Relaxed structures: Ni3Bi

Superlattices of Ni3Bi and Ni3Mn were built with (111) interfaces. Each has n planes of Bi and then n of Mn, and n was varied. Each stands free: its atoms and lattice relaxed, so the two kinds of layer share one in-plane lattice. The two pure crystals are given unstrained, in the same structure.

Ni3Bi (Pm-3m), relaxed in PBEsol (our DFT code):
{"group": "Pm-3m", "cell": {"a": 3.772}, "sites": [["Bi", "1a", 0, 0, 0], ["Ni", "3c", 0, 0.5, 0.5]]}

Ni3Bi (Pm-3m), relaxed in LDA (VASP):
{"group": "Pm-3m", "cell": {"a": 3.742}, "sites": [["Bi", "1a", 0, 0, 0], ["Ni", "3c", 0, 0.5, 0.5]]}

Ni6MnBi (Fm-3m), 1 + 1 superlattice, spin-polarized, relaxed in LDA (VASP):
{"group": "Fm-3m", "cell": {"a": 7.223}, "sites": [["Bi", "4b", 0, 0, 0.5], ["Mn", "4a", 0, 0, 0], ["Ni", "24d", 0, 0.25, 0.25]]}
